Relaxed structures: Cu2AlGaO4

In Cu2AlGaO4, a fraction x of the Ga atoms was replaced by In. Every composition used one cell of 16 atoms with 2 of these sites, and the atoms and the lattice relaxed.

Cu2AlGaO4 (P2/m), relaxed in HSE06:
{"group": "P2/m", "cell": {"a": 5.063, "b": 2.916, "c": 5.921, "beta": 106.55}, "sites": [["Al", "1g", 0.5, 0, 0.5], ["Cu", "1a", 0, 0, 0], ["Cu", "1e", 0.5, 0.5, 0], ["Ga", "1f", 0, 0.5, 0.5], ["O", "2m", 0.1189, 0, 0.3268], ["O", "2n", 0.4002, 0.5, 0.6725]]}

Cu2AlGaO4 (P2/m), relaxed in r2SCAN:
{"group": "P2/m", "cell": {"a": 5.043, "b": 2.904, "c": 5.923, "beta": 106.46}, "sites": [["Al", "1g", 0.5, 0, 0.5], ["Cu", "1a", 0, 0, 0], ["Cu", "1e", 0.5, 0.5, 0], ["Ga", "1f", 0, 0.5, 0.5], ["O", "2m", 0.1188, 0, 0.326], ["O", "2n", 0.4005, 0.5, 0.673]]}

Cu4Al2InGaO8 (C2/m), relaxed in PBEsol:
{"group": "C2/m", "cell": {"a": 10.451, "b": 5.984, "c": 6.649, "beta": 121.57}, "sites": [["Al", "4f", 0.25, 0.25, 0.5], ["Cu", "2a", 0, 0, 0], ["Cu", "2b", 0, 0.5, 0], ["Cu", "4e", 0.25, 0.25, 0], ["Ga", "2c", 0, 0, 0.5], ["In", "2d", 0, 0.5, 0.5], ["O", "4i", 0.1131, 0, 0.3246], ["O", "4i", 0.1225, 0.5, 0.3246], ["O", "8j", 0.1532, 0.2343, 0.6769]]}

Cu4Al2InGaO8 (C2/m), relaxed in r2SCAN:
{"group": "C2/m", "cell": {"a": 10.439, "b": 5.979, "c": 6.658, "beta": 121.45}, "sites": [["Al", "4f", 0.25, 0.25, 0.5], ["Cu", "2a", 0, 0, 0], ["Cu", "2b", 0, 0.5, 0], ["Cu", "4e", 0.25, 0.25, 0], ["Ga", "2c", 0, 0, 0.5], ["In", "2d", 0, 0.5, 0.5], ["O", "4i", 0.1132, 0, 0.3251], ["O", "4i", 0.1228, 0.5, 0.3255], ["O", "8j", 0.1527, 0.2343, 0.6759]]}

Cu2AlInO4 (P2/m), relaxed in HSE06:
{"group": "P2/m", "cell": {"a": 5.399, "b": 3.072, "c": 5.982, "beta": 108.06}, "sites": [["Al", "1g", 0.5, 0, 0.5], ["Cu", "1a", 0, 0, 0], ["Cu", "1e", 0.5, 0.5, 0], ["In", "1f", 0, 0.5, 0.5], ["O", "2m", 0.1408, 0, 0.3228], ["O", "2n", 0.4184, 0.5, 0.6754]]}
